Relaxed structures: Na4Mn4PAs3

In Na4Mn4PAs3, every Na atom was replaced by Li or Pb. Each began in the structure of Na4Mn4PAs3, and the atoms and the lattice relaxed within its symmetry.

Pb4Mn4PAs3 (Pmm2), held on the lattice of Na4Mn4PAs3, spin-polarized, relaxed in PBEsol (VASP):
{"group": "Pmm2", "cell": {"a": 3.994, "b": 3.994, "c": 13.955}, "sites": [["As", "1a", 0, 0, 0.4085], ["As", "1d", 0.5, 0.5, 0.0809], ["As", "1d", 0.5, 0.5, 0.594], ["Mn", "1b", 0, 0.5, 0.5017], ["Mn", "1b", 0, 0.5, 0.9929], ["Mn", "1c", 0.5, 0, 0.5018], ["Mn", "1c", 0.5, 0, 0.9916], ["P", "1a", 0, 0, 0.926], ["Pb", "1a", 0, 0, 0.1662], ["Pb", "1a", 0, 0, 0.6824], ["Pb", "1d", 0.5, 0.5, 0.3194], ["Pb", "1d", 0.5, 0.5, 0.8346]]}
